Relaxed structures: In4PAsSb2

In In4PAsSb2, one As atom in 4 was replaced by S or Te. All runs used one cell of 32 atoms, in which the atoms and the lattice relaxed.

In4PAsSb2 (Amm2), relaxed in r2SCAN+SOC (our DFT code):
{"group": "Amm2", "cell": {"a": 4.44, "b": 8.876, "c": 12.586}, "sites": [["As", "2b", 0.5, 0, 0.0007], ["In", "2a", 0, 0, 0.3873], ["In", "2a", 0, 0, 0.8836], ["In", "4e", 0.5, 0.2447, 0.6146], ["P", "2b", 0.5, 0, 0.4994], ["Sb", "4d", 0, 0.2495, 0.2499]]}

In4PAsSb2 (Amm2), relaxed in LDA (CP2K):
{"group": "Amm2", "cell": {"a": 4.389, "b": 8.768, "c": 12.418}, "sites": [["As", "2b", 0.5, 0, 0.0007], ["In", "2a", 0, 0, 0.3872], ["In", "2a", 0, 0, 0.8833], ["In", "4e", 0.5, 0.2446, 0.6148], ["P", "2b", 0.5, 0, 0.4993], ["Sb", "4d", 0, 0.2495, 0.2499]]}

S substituting for As in In4PAsSb2 (Amm2), 1 in 4, relaxed in r2SCAN (our DFT code):
{"group": "Cmm2", "cell": {"a": 8.914, "b": 17.838, "c": 12.515}, "sites": [["As", "2a", 0, 0, 0.9958], ["As", "4e", 0, 0.2489, 0.4995], ["In", "4c", 0.25, 0.25, 0.1134], ["In", "4c", 0.25, 0.25, 0.6173], ["In", "4d", 0.2472, 0, 0.1147], ["In", "4d", 0.2497, 0, 0.612], ["In", "4e", 0, 0.1215, 0.3837], ["In", "4e", 0, 0.1292, 0.886], ["In", "4e", 0, 0.3712, 0.8858], ["In", "4e", 0, 0.3774, 0.3872], ["P", "2a", 0, 0, 0.4999], ["P", "2b", 0, 0.5, 0.501], ["P", "4e", 0, 0.2507, 0.0025], ["S", "2b", 0, 0.5, 0.9995], ["Sb", "8f", 0.2477, 0.3752, 0.2491], ["Sb", "8f", 0.2498, 0.124, 0.7508]]}

S substituting for As in In4PAsSb2 (Amm2), 1 in 4, relaxed in PBEsol (our DFT code):
{"group": "Cmm2", "cell": {"a": 8.866, "b": 17.751, "c": 12.443}, "sites": [["As", "2a", 0, 0, 0.9952], ["As", "4e", 0, 0.2486, 0.4994], ["In", "4c", 0.25, 0.25, 0.1129], ["In", "4c", 0.25, 0.25, 0.6175], ["In", "4d", 0.2473, 0, 0.1148], ["In", "4d", 0.2495, 0, 0.6117], ["In", "4e", 0, 0.1212, 0.3834], ["In", "4e", 0, 0.1297, 0.886], ["In", "4e", 0, 0.3716, 0.8863], ["In", "4e", 0, 0.3774, 0.3876], ["P", "2a", 0, 0, 0.4999], ["P", "2b", 0, 0.5, 0.5012], ["P", "4e", 0, 0.2508, 0.0025], ["S", "2b", 0, 0.5, 0.9998], ["Sb", "8f", 0.2474, 0.375, 0.2491], ["Sb", "8f", 0.2499, 0.1239, 0.7508]]}

S substituting for As in In4PAsSb2 (Amm2), 1 in 4, relaxed in r2SCAN+SOC (our DFT code):
{"group": "Cmm2", "cell": {"a": 8.91, "b": 17.832, "c": 12.512}, "sites": [["As", "2a", 0, 0, 0.9957], ["As", "4e", 0, 0.2489, 0.4995], ["In", "4c", 0.25, 0.25, 0.1134], ["In", "4c", 0.25, 0.25, 0.6173], ["In", "4d", 0.2471, 0, 0.1147], ["In", "4d", 0.2497, 0, 0.612], ["In", "4e", 0, 0.1215, 0.3837], ["In", "4e", 0, 0.1292, 0.886], ["In", "4e", 0, 0.3712, 0.8859], ["In", "4e", 0, 0.3774, 0.3871], ["P", "2a", 0, 0, 0.5], ["P", "2b", 0, 0.5, 0.501], ["P", "4e", 0, 0.2507, 0.0025], ["S", "2b", 0, 0.5, 0.9995], ["Sb", "8f", 0.2478, 0.3752, 0.2491], ["Sb", "8f", 0.2498, 0.124, 0.7508]]}

S substituting for As in In4PAsSb2 (Amm2), 1 in 4, relaxed in LDA (CP2K):
{"group": "Cmm2", "cell": {"a": 8.8, "b": 17.621, "c": 12.336}, "sites": [["As", "2a", 0, 0, 0.9953], ["As", "4e", 0, 0.2486, 0.4994], ["In", "4c", 0.25, 0.25, 0.1133], ["In", "4c", 0.25, 0.25, 0.6179], ["In", "4d", 0.2477, 0, 0.1149], ["In", "4d", 0.2496, 0, 0.6121], ["In", "4e", 0, 0.1213, 0.383], ["In", "4e", 0, 0.1295, 0.8856], ["In", "4e", 0, 0.3719, 0.8864], ["In", "4e", 0, 0.3773, 0.3872], ["P", "2a", 0, 0, 0.4998], ["P", "2b", 0, 0.5, 0.5011], ["P", "4e", 0, 0.2508, 0.0024], ["S", "2b", 0, 0.5, 0.9998], ["Sb", "8f", 0.2474, 0.3751, 0.249], ["Sb", "8f", 0.2499, 0.3761, 0.7509]]}

Te substituting for As in In4PAsSb2 (Amm2), 1 in 4, relaxed in r2SCAN (our DFT code):
{"group": "Cmm2", "cell": {"a": 9.007, "b": 17.885, "c": 12.604}, "sites": [["As", "2a", 0, 0, 0.998], ["As", "4e", 0, 0.2511, 0.5002], ["In", "4c", 0.25, 0.25, 0.1094], ["In", "4c", 0.25, 0.25, 0.6154], ["In", "4d", 0.2303, 0, 0.1291], ["In", "4d", 0.2494, 0.5, 0.6088], ["In", "4e", 0, 0.1232, 0.388], ["In", "4e", 0, 0.128, 0.8858], ["In", "4e", 0, 0.3603, 0.8735], ["In", "4e", 0, 0.3785, 0.3861], ["P", "2a", 0, 0, 0.501], ["P", "2b", 0, 0.5, 0.5009], ["P", "4e", 0, 0.248, 0.0023], ["Sb", "8f", 0.246, 0.1241, 0.748], ["Sb", "8f", 0.2493, 0.1283, 0.2528], ["Te", "2b", 0, 0.5, 0.9995]]}

Te substituting for As in In4PAsSb2 (Amm2), 1 in 4, relaxed in PBEsol (our DFT code):
{"group": "Cmm2", "cell": {"a": 8.96, "b": 17.784, "c": 12.531}, "sites": [["As", "2a", 0, 0, 0.9976], ["As", "4e", 0, 0.2511, 0.5001], ["In", "4c", 0.25, 0.25, 0.1094], ["In", "4c", 0.25, 0.25, 0.6155], ["In", "4d", 0.2306, 0, 0.1288], ["In", "4d", 0.2495, 0.5, 0.6085], ["In", "4e", 0, 0.123, 0.3879], ["In", "4e", 0, 0.1283, 0.8859], ["In", "4e", 0, 0.3606, 0.8737], ["In", "4e", 0, 0.3786, 0.3861], ["P", "2a", 0, 0, 0.501], ["P", "2b", 0, 0.5, 0.501], ["P", "4e", 0, 0.2482, 0.0026], ["Sb", "8f", 0.2458, 0.124, 0.748], ["Sb", "8f", 0.2494, 0.1284, 0.2529], ["Te", "2b", 0, 0.5, 0.9994]]}

Te substituting for As in In4PAsSb2 (Amm2), 1 in 4, relaxed in r2SCAN+SOC (our DFT code):
{"group": "Cmm2", "cell": {"a": 9.004, "b": 17.88, "c": 12.601}, "sites": [["As", "2a", 0, 0, 0.9979], ["As", "4e", 0, 0.2512, 0.5001], ["In", "4c", 0.25, 0.25, 0.1095], ["In", "4c", 0.25, 0.25, 0.6153], ["In", "4d", 0.2302, 0, 0.129], ["In", "4d", 0.2494, 0.5, 0.6089], ["In", "4e", 0, 0.1231, 0.388], ["In", "4e", 0, 0.1281, 0.8858], ["In", "4e", 0, 0.3602, 0.8735], ["In", "4e", 0, 0.3786, 0.3861], ["P", "2a", 0, 0, 0.5011], ["P", "2b", 0, 0.5, 0.5009], ["P", "4e", 0, 0.248, 0.0023], ["Sb", "8f", 0.246, 0.1242, 0.748], ["Sb", "8f", 0.2493, 0.1282, 0.2528], ["Te", "2b", 0, 0.5, 0.9994]]}

Te substituting for As in In4PAsSb2 (Amm2), 1 in 4, relaxed in LDA (CP2K):
{"group": "Cmm2", "cell": {"a": 8.895, "b": 17.651, "c": 12.428}, "sites": [["As", "2a", 0, 0, 0.9974], ["As", "4e", 0, 0.2511, 0.5002], ["In", "4c", 0.25, 0.25, 0.1098], ["In", "4c", 0.25, 0.25, 0.6159], ["In", "4d", 0.2307, 0, 0.129], ["In", "4d", 0.2495, 0.5, 0.6088], ["In", "4e", 0, 0.1231, 0.3876], ["In", "4e", 0, 0.1283, 0.8856], ["In", "4e", 0, 0.3609, 0.8735], ["In", "4e", 0, 0.3786, 0.3858], ["P", "2a", 0, 0, 0.501], ["P", "2b", 0, 0.5, 0.5009], ["P", "4e", 0, 0.2483, 0.0026], ["Sb", "8f", 0.2459, 0.124, 0.748], ["Sb", "8f", 0.2493, 0.1283, 0.2529], ["Te", "2b", 0, 0.5, 0.9995]]}
